Relaxed structures: MnFeNi6

Biaxial strain was applied to MnFeNi6 in the (001) plane. Positive strain is tensile. The atoms and the rest of the lattice relaxed, so that the only stress is the imposed one.

MnFeNi6 (P4/mmm), -1.2% biaxial strain in the (001) plane, spin-polarized, relaxed in PBEsol (VASP):
{"group": "P4/mmm", "cell": {"a": 3.457, "c": 7.097}, "sites": [["Fe", "1b", 0, 0, 0.5], ["Mn", "1a", 0, 0, 0], ["Ni", "1c", 0.5, 0.5, 0], ["Ni", "1d", 0.5, 0.5, 0.5], ["Ni", "4i", 0, 0.5, 0.2537]]}

MnFeNi6 (P4/mmm), -2.4% biaxial strain in the (001) plane, spin-polarized, relaxed in PBEsol (VASP):
{"group": "P4/mmm", "cell": {"a": 3.415, "c": 7.187}, "sites": [["Fe", "1b", 0, 0, 0.5], ["Mn", "1a", 0, 0, 0], ["Ni", "1c", 0.5, 0.5, 0], ["Ni", "1d", 0.5, 0.5, 0.5], ["Ni", "4i", 0, 0.5, 0.2535]]}

MnFeNi6 (P4/mmm), -3.6% biaxial strain in the (001) plane, spin-polarized, relaxed in PBEsol (VASP):
{"group": "P4/mmm", "cell": {"a": 3.373, "c": 7.276}, "sites": [["Fe", "1b", 0, 0, 0.5], ["Mn", "1a", 0, 0, 0], ["Ni", "1c", 0.5, 0.5, 0], ["Ni", "1d", 0.5, 0.5, 0.5], ["Ni", "4i", 0, 0.5, 0.2532]]}

MnFeNi6 (P4/mmm), -3.6% biaxial strain in the (001) plane, other dimensions held, spin-polarized, relaxed in PBEsol (VASP):
{"group": "P4/mmm", "cell": {"a": 3.373, "c": 7.006}, "sites": [["Fe", "1b", 0, 0, 0.5], ["Mn", "1a", 0, 0, 0], ["Ni", "1c", 0.5, 0.5, 0], ["Ni", "1d", 0.5, 0.5, 0.5], ["Ni", "4i", 0, 0.5, 0.2529]]}
